Relaxed structures: In3Al2P3As2

Films of In3Al2P3As2 with (100) faces were cut to different thicknesses. Each has the bulk's composition, and bare surfaces. Indices refer to the conventional cell of the ordered crystal (Imm2). On the tetragonal axes of the simpler crystal in which P and As aren't told apart, (100) is of the type {100}. The in-plane lattice was held at the bulk's, and all atoms relaxed.

In3Al2P3As2 (Imm2), relaxed in HSE06 (VASP):
{"group": "Imm2", "cell": {"a": 4.096, "b": 4.106, "c": 29.061}, "sites": [["Al", "2b", 0, 0.5, 0.0071], ["Al", "2b", 0, 0.5, 0.5956], ["As", "2a", 0, 0, 0.7463], ["As", "2a", 0, 0, 0.9602], ["In", "2b", 0, 0.5, 0.1912], ["In", "2b", 0, 0.5, 0.4047], ["In", "2b", 0, 0.5, 0.8012], ["P", "2a", 0, 0, 0.1391], ["P", "2a", 0, 0, 0.353], ["P", "2a", 0, 0, 0.5515]]}

The (100) surface of In3Al2P3As2 (Imm2), 4.1 Å film, relaxed in HSE06 (VASP):
20
Lattice="4.1056 0 0 0 29.0602 0 0 0 15.0471" pbc="T T F"
As 0 21.673 5.646
As 0 15.345 6.001
P 0 27.535 6.292
P 0 4.095 6.742
In 2.053 20.543 6.732
P 0 10.15 6.77
Al 2.053 26.591 7.03
Al 2.053 14.544 7.08
In 0 23.661 7.289
In 0 17.488 7.439
In 2.053 2.958 7.608
In 2.053 9.131 7.758
Al 0 0.014 7.967
Al 0 12.061 8.017
In 0 6.013 8.315
P 2.053 18.625 8.305
P 2.053 24.681 8.277
P 2.053 13.005 8.756
As 2.053 0.815 9.046
As 2.053 7.143 9.401

The (100) surface of In3Al2P3As2 (Imm2), 4.1 Å film, relaxed in PBEsol (VASP):
20
Lattice="4.1036 0 0 0 28.9423 0 0 0 15.0471" pbc="T T F"
As 0 15.216 6.169
As 0 21.666 6.211
P 0 27.258 6.184
P 0 10.34 6.344
P 0 3.939 6.444
Al 2.052 26.5 7.146
In 2.052 20.489 7.243
In 2.052 9.249 7.27
Al 2.052 14.422 7.274
In 2.052 2.867 7.394
In 0 17.338 7.653
In 0 6.018 7.804
In 0 23.72 7.777
Al 0 28.893 7.773
Al 0 12.029 7.901
P 2.052 18.411 8.603
P 2.052 24.811 8.704
As 2.052 7.195 8.836
As 2.052 0.745 8.878
P 2.052 12.787 8.863

The (100) surface of In3Al2P3As2 (Imm2), 4.1 Å film, relaxed in r2SCAN (VASP):
20
Lattice="4.1082 0 0 0 29.0809 0 0 0 15.0471" pbc="T T F"
As 0 21.674 5.643
As 0 15.381 6.023
P 0 27.539 6.323
P 0 4.115 6.705
In 2.054 20.557 6.746
P 0 10.141 6.768
Al 2.054 26.599 7.044
Al 2.054 14.57 7.083
In 0 23.661 7.291
In 0 17.52 7.468
In 2.054 2.979 7.579
In 2.054 9.12 7.757
Al 0 0.029 7.964
Al 0 12.058 8.003
In 0 6.017 8.301
P 2.054 18.655 8.342
P 2.054 24.681 8.279
P 2.054 12.998 8.724
As 2.054 0.841 9.024
As 2.054 7.134 9.404

The (100) surface of In3Al2P3As2 (Imm2), 6.1 Å film, relaxed in HSE06 (VASP):
30
Lattice="4.1056 0 0 0 29.0602 0 0 0 17.0942" pbc="T T F"
As 0 21.9 6.142
As 0 15.755 6.201
P 0 4.291 6.251
P 0 10.541 6.398
P 0 27.485 6.444
In 2.053 2.967 6.791
In 2.053 9.196 6.85
In 2.053 20.495 6.81
Al 2.053 14.62 6.893
Al 2.053 26.415 6.956
As 2.053 0.992 8.547
In 0 5.513 8.547
As 2.053 7.172 8.547
Al 0 11.61 8.547
P 2.053 12.935 8.547
In 0 17.079 8.547
P 2.053 18.632 8.547
In 0 23.122 8.547
P 2.053 24.68 8.547
Al 0 28.631 8.547
Al 2.053 26.415 10.138
In 2.053 9.196 10.244
Al 2.053 14.62 10.201
In 2.053 2.967 10.303
In 2.053 20.495 10.284
P 0 10.541 10.696
P 0 27.485 10.65
P 0 4.291 10.844
As 0 15.755 10.894
As 0 21.9 10.952

The (100) surface of In3Al2P3As2 (Imm2), 6.1 Å film, relaxed in PBEsol (VASP):
30
Lattice="4.1036 0 0 0 28.9423 0 0 0 17.0942" pbc="T T F"
As 0 21.82 6.132
P 0 4.284 6.241
As 0 15.713 6.184
P 0 10.514 6.384
P 0 27.376 6.425
In 2.052 2.961 6.811
In 2.052 20.417 6.827
In 2.052 9.171 6.868
Al 2.052 14.575 6.903
Al 2.052 26.309 6.97
As 2.052 0.968 8.547
In 0 5.467 8.547
As 2.052 7.13 8.547
Al 0 11.55 8.547
P 2.052 12.874 8.547
In 0 16.99 8.547
P 2.052 18.542 8.547
In 0 23 8.547
P 2.052 24.556 8.547
Al 0 28.482 8.547
Al 2.052 26.309 10.125
In 2.052 9.171 10.226
Al 2.052 14.575 10.191
In 2.052 2.961 10.283
In 2.052 20.417 10.267
P 0 10.514 10.71
P 0 27.376 10.67
P 0 4.284 10.853
As 0 15.713 10.91
As 0 21.82 10.962

The (100) surface of In3Al2P3As2 (Imm2), 6.1 Å film, relaxed in r2SCAN (VASP):
30
Lattice="4.1082 0 0 0 29.0809 0 0 0 17.0942" pbc="T T F"
As 0 21.921 6.136
P 0 4.293 6.246
As 0 15.765 6.196
P 0 10.56 6.402
P 0 27.493 6.446
In 2.054 2.965 6.79
In 2.054 20.511 6.805
In 2.054 9.209 6.852
Al 2.054 14.635 6.885
Al 2.054 26.43 6.952
As 2.054 0.982 8.547
In 0 5.51 8.547
As 2.054 7.174 8.547
Al 0 11.631 8.547
P 2.054 12.956 8.547
In 0 17.089 8.547
P 2.054 18.645 8.547
In 0 23.135 8.547
P 2.054 24.7 8.547
Al 0 28.644 8.547
Al 2.054 26.43 10.143
In 2.054 9.209 10.243
Al 2.054 14.635 10.209
In 2.054 2.965 10.304
In 2.054 20.511 10.289
P 0 27.493 10.648
P 0 10.56 10.693
P 0 4.293 10.849
As 0 15.765 10.898
As 0 21.921 10.958

The (100) surface of In3Al2P3As2 (Imm2), 8.2 Å film, relaxed in HSE06 (VASP):
40
Lattice="4.1056 0 0 0 29.0602 0 0 0 19.1412" pbc="T T F"
P 0 4.292 5.918
As 0 21.794 6.278
P 0 27.346 6.347
P 0 10.729 6.41
As 0 15.772 6.421
In 2.053 3.03 6.602
In 2.053 9.398 6.905
Al 2.053 26.382 7.037
Al 2.053 14.69 7.212
In 2.053 20.504 7.166
In 0 5.643 8.08
Al 0 28.734 8.245
As 2.053 1.064 8.296
As 2.053 7.248 8.353
In 0 23.218 8.505
Al 0 11.698 8.556
In 0 17.179 8.665
P 2.053 24.739 8.686
P 2.053 12.984 8.808
P 2.053 18.688 8.9
P 0 4.158 10.241
P 0 27.514 10.333
In 2.053 2.649 10.476
P 0 10.209 10.456
In 2.053 8.688 10.636
Al 2.053 26.228 10.585
As 0 15.594 10.845
As 0 21.778 10.789
Al 2.053 14.204 10.896
In 2.053 20.173 11.061
Al 0 0.16 11.929
In 0 5.974 11.975
Al 0 11.852 12.104
In 0 23.928 12.236
In 0 17.56 12.54
As 2.053 1.242 12.72
P 2.053 25.259 12.731
P 2.053 12.816 12.794
As 2.053 7.264 12.863
P 2.053 18.822 13.224

The (100) surface of In3Al2P3As2 (Imm2), 8.2 Å film, relaxed in PBEsol (VASP):
40
Lattice="4.1036 0 0 0 28.9423 0 0 0 19.1412" pbc="T T F"
P 0 4.275 5.891
As 0 21.713 6.295
P 0 27.22 6.327
P 0 10.708 6.387
As 0 15.741 6.415
In 2.052 3.024 6.61
In 2.052 9.38 6.915
Al 2.052 26.272 7.06
Al 2.052 14.656 7.232
In 2.052 20.431 7.213
In 0 5.605 8.062
Al 0 28.597 8.235
As 2.052 1.044 8.288
As 2.052 7.209 8.333
Al 0 11.651 8.546
In 0 23.111 8.533
In 0 17.101 8.684
P 2.052 24.625 8.71
P 2.052 12.927 8.812
P 2.052 18.603 8.93
P 0 4.132 10.212
P 0 27.398 10.329
P 0 10.154 10.431
In 2.052 2.63 10.457
In 2.052 8.64 10.608
Al 2.052 26.122 10.595
As 0 21.681 10.809
Al 2.052 14.126 10.907
As 0 15.515 10.854
In 2.052 20.076 11.08
Al 0 0.185 11.909
In 0 5.96 11.929
Al 0 11.801 12.081
In 0 23.851 12.227
In 0 17.495 12.531
As 2.052 1.27 12.726
As 2.052 7.241 12.847
P 2.052 12.749 12.814
P 2.052 25.179 12.754
P 2.052 18.746 13.25

The (100) surface of In3Al2P3As2 (Imm2), 8.2 Å film, relaxed in r2SCAN (VASP):
40
Lattice="4.1082 0 0 0 29.0809 0 0 0 19.1412" pbc="T T F"
P 0 4.294 5.901
As 0 21.817 6.287
P 0 10.751 6.411
As 0 15.789 6.423
P 0 27.349 6.352
In 2.054 3.03 6.589
In 2.054 9.412 6.895
Al 2.054 26.388 7.027
Al 2.054 14.705 7.202
In 2.054 20.52 7.174
In 0 5.641 8.07
Al 0 28.749 8.241
As 2.054 1.055 8.28
As 2.054 7.251 8.333
In 0 23.233 8.523
Al 0 11.717 8.556
In 0 17.185 8.678
P 2.054 24.763 8.691
P 2.054 13.002 8.802
P 2.054 18.699 8.908
P 0 4.158 10.233
P 0 27.543 10.339
In 2.054 2.645 10.464
P 0 10.222 10.451
In 2.054 8.693 10.618
Al 2.054 26.257 10.585
As 0 21.792 10.808
Al 2.054 14.209 10.901
As 0 15.595 10.861
In 2.054 20.181 11.071
Al 0 0.165 11.94
In 0 5.98 11.968
Al 0 11.847 12.114
In 0 23.953 12.247
In 0 17.57 12.553
As 2.054 1.249 12.718
P 2.054 25.291 12.731
P 2.054 12.809 12.789
As 2.054 7.277 12.854
P 2.054 18.835 13.24
